Relaxed structures: YNbSi4

Films of YNbSi4 with (010) faces were cut to different thicknesses. Each has the bulk's composition, and bare surfaces. Indices refer to the conventional cell of the ordered crystal (Amm2). The in-plane lattice was held at the bulk's, and all atoms relaxed.

The (010) surface of YNbSi4 (Amm2), 3.7 Å film, relaxed in PBE (Quantum ESPRESSO):
12
Lattice="3.6689 0 0 0 15.4162 0 0 0 14.8346" pbc="T T F"
Si 1.834 14.995 4.98
Si 0 0.993 5.211
Si 0 10.803 6.839
Y 0 13.836 6.845
Nb 1.834 1.532 6.874
Si 1.834 4.089 6.882
Si 0 3.095 7.996
Y 0 6.128 7.989
Nb 1.834 9.24 7.961
Si 1.834 11.797 7.952
Si 0 8.702 9.623
Si 1.834 7.287 9.855

The (010) surface of YNbSi4 (Amm2), 5.5 Å film, relaxed in PBE (Quantum ESPRESSO):
18
Lattice="3.6689 0 0 0 15.4162 0 0 0 16.6692" pbc="T T F"
Y 0 6.243 6.099
Si 1.834 4.032 6.514
Si 0 1.324 6.617
Si 0 10.821 6.6
Nb 1.834 8.917 6.699
Si 1.834 15.249 7.067
Nb 1.834 2.214 8.335
Si 0 4.192 8.335
Si 1.834 6.62 8.335
Si 0 8.297 8.335
Si 1.834 10.978 8.335
Y 0 13.271 8.335
Si 1.834 15.249 9.602
Nb 1.834 8.917 9.97
Si 0 1.324 10.052
Si 0 10.821 10.07
Si 1.834 4.032 10.155
Y 0 6.243 10.57

The (010) surface of YNbSi4 (Amm2), 7.3 Å film, relaxed in PBE (Quantum ESPRESSO):
24
Lattice="3.6689 0 0 0 15.4162 0 0 0 18.5038" pbc="T T F"
Si 1.834 0.074 6.13
Si 0 1.609 6.323
Y 0 5.987 6.534
Si 0 10.95 6.477
Si 1.834 3.664 6.737
Nb 1.834 9.056 6.81
Y 0 13.798 7.842
Si 1.834 11.294 8.113
Nb 1.834 1.647 8.439
Si 0 3.719 8.515
Si 1.834 6.868 8.533
Si 0 8.416 8.464
Si 0 0.708 10.04
Si 0 11.427 9.988
Si 1.834 14.576 9.971
Nb 1.834 9.355 10.065
Si 1.834 3.586 10.391
Y 0 6.089 10.661
Nb 1.834 1.348 11.694
Si 1.834 11.372 11.766
Si 0 3.242 12.026
Y 0 13.695 11.969
Si 0 9.318 12.18
Si 1.834 7.782 12.373
